Relaxed structures: Sn2FeNbO6

Hydrostatic pressure was applied to Sn2FeNbO6. The atoms and the lattice relaxed at each pressure.

Sn2FeNbO6 (P4/mmm), spin-polarized, unstable to distortion according to a learned potential, relaxed in WC (SIESTA) (doubtful):
{"group": "P4/mmm", "cell": {"a": 3.946, "c": 7.959}, "sites": [["Fe", "1b", 0, 0, 0.5], ["Nb", "1a", 0, 0, 0], ["O", "2e", 0, 0.5, 0.5], ["O", "2f", 0, 0.5, 0], ["O", "2g", 0, 0, 0.2497], ["Sn", "2h", 0.5, 0.5, 0.2851]]}

Sn2FeNbO6 (P4/mmm), at 1.5 GPa, spin-polarized, relaxed in PBEsol (VASP):
{"group": "P4/mmm", "cell": {"a": 3.922, "c": 7.753}, "sites": [["Fe", "1b", 0, 0, 0.5], ["Nb", "1a", 0, 0, 0], ["O", "2e", 0, 0.5, 0.5], ["O", "2f", 0, 0.5, 0], ["O", "2g", 0, 0, 0.2548], ["Sn", "2h", 0.5, 0.5, 0.2868]]}

Sn2FeNbO6 (P4/mmm), at 1.5 GPa, spin-polarized, relaxed in WC (SIESTA) (doubtful):
{"group": "P4/mmm", "cell": {"a": 3.938, "c": 7.896}, "sites": [["Fe", "1b", 0, 0, 0.5], ["Nb", "1a", 0, 0, 0], ["O", "2e", 0, 0.5, 0.5], ["O", "2f", 0, 0.5, 0], ["O", "2g", 0, 0, 0.2512], ["Sn", "2h", 0.5, 0.5, 0.285]]}

Sn2FeNbO6 (P4/mmm), at 3 GPa, spin-polarized, relaxed in PBEsol (VASP):
{"group": "P4/mmm", "cell": {"a": 3.913, "c": 7.725}, "sites": [["Fe", "1b", 0, 0, 0.5], ["Nb", "1a", 0, 0, 0], ["O", "2e", 0, 0.5, 0.5], ["O", "2f", 0, 0.5, 0], ["O", "2g", 0, 0, 0.2551], ["Sn", "2h", 0.5, 0.5, 0.2865]]}

Sn2FeNbO6 (P4/mmm), at 3 GPa, spin-polarized, relaxed in WC (SIESTA) (doubtful):
{"group": "P4/mmm", "cell": {"a": 3.93, "c": 7.843}, "sites": [["Fe", "1b", 0, 0, 0.5], ["Nb", "1a", 0, 0, 0], ["O", "2e", 0, 0.5, 0.5], ["O", "2f", 0, 0.5, 0], ["O", "2g", 0, 0, 0.2523], ["Sn", "2h", 0.5, 0.5, 0.2847]]}

Sn2FeNbO6 (P4/mmm), at 6 GPa, spin-polarized, relaxed in PBEsol (VASP) (doubtful):
{"group": "P4/mmm", "cell": {"a": 3.895, "c": 7.68}, "sites": [["Fe", "1b", 0, 0, 0.5], ["Nb", "1a", 0, 0, 0], ["O", "2e", 0, 0.5, 0.5], ["O", "2f", 0, 0.5, 0], ["O", "2g", 0, 0, 0.2556], ["Sn", "2h", 0.5, 0.5, 0.2859]]}

Sn2FeNbO6 (P4/mmm), at 6 GPa, spin-polarized, relaxed in WC (SIESTA):
{"group": "P4/mmm", "cell": {"a": 3.913, "c": 7.73}, "sites": [["Fe", "1b", 0, 0, 0.5], ["Nb", "1a", 0, 0, 0], ["O", "2e", 0, 0.5, 0.5], ["O", "2f", 0, 0.5, 0], ["O", "2g", 0, 0, 0.2549], ["Sn", "2h", 0.5, 0.5, 0.284]]}
